Relaxed structures: Zn2InSiAs4

In Zn2InSiAs4, a fraction x of the In atoms was replaced by Pb. Every composition used one cell of 16 atoms with 2 of these sites, and the atoms and the lattice relaxed.

Zn2InSiAs4 (Fmm2), relaxed in r2SCAN (VASP):
{"group": "Fmm2", "cell": {"a": 8.05, "b": 8.055, "c": 11.448}, "sites": [["As", "8c", 0, 0.23, 0.3713], ["As", "8d", 0.2298, 0, 0.6288], ["In", "4a", 0, 0, 0.0001], ["Si", "4a", 0, 0, 0.4999], ["Zn", "8b", 0.25, 0.25, 0.2498]]}

Zn2InSiAs4 (Fmm2), relaxed in PBEsol (VASP):
{"group": "Fmm2", "cell": {"a": 8.026, "b": 8.037, "c": 11.412}, "sites": [["As", "8c", 0, 0.2305, 0.3704], ["As", "8d", 0.2307, 0, 0.6298], ["In", "4a", 0, 0, 0.9999], ["Si", "4a", 0, 0, 0.5001], ["Zn", "8b", 0.25, 0.25, 0.2498]]}

Zn4InPbSi2As8 (Amm2), relaxed in PBEsol (VASP):
{"group": "Amm2", "cell": {"a": 8.104, "b": 8.12, "c": 11.337}, "sites": [["As", "4c", 0.2312, 0, 0.37], ["As", "4c", 0.2773, 0, 0.8653], ["As", "4d", 0, 0.2228, 0.6343], ["As", "4e", 0.5, 0.2314, 0.1297], ["In", "2b", 0.5, 0, 0.4999], ["Pb", "2a", 0, 0, 0.0001], ["Si", "2a", 0, 0, 0.4972], ["Si", "2b", 0.5, 0, 0.0031], ["Zn", "8f", 0.2525, 0.2465, 0.2503]]}

Zn2PbSiAs4 (Fmm2), relaxed in r2SCAN (VASP):
{"group": "Fmm2", "cell": {"a": 8.179, "b": 8.187, "c": 11.403}, "sites": [["As", "8c", 0, 0.2225, 0.3669], ["As", "8d", 0.2223, 0, 0.6334], ["Pb", "4a", 0, 0, 0.0001], ["Si", "4a", 0, 0, 0.4999], ["Zn", "8b", 0.25, 0.25, 0.2498]]}

Zn2PbSiAs4 (Fmm2), relaxed in PBEsol (VASP):
{"group": "Fmm2", "cell": {"a": 8.17, "b": 8.17, "c": 11.353}, "sites": [["As", "8c", 0, 0.223, 0.3656], ["As", "8d", 0.2227, 0, 0.6344], ["Pb", "4a", 0, 0, 0.0001], ["Si", "4a", 0, 0, 0.4999], ["Zn", "8b", 0.25, 0.25, 0.25]]}
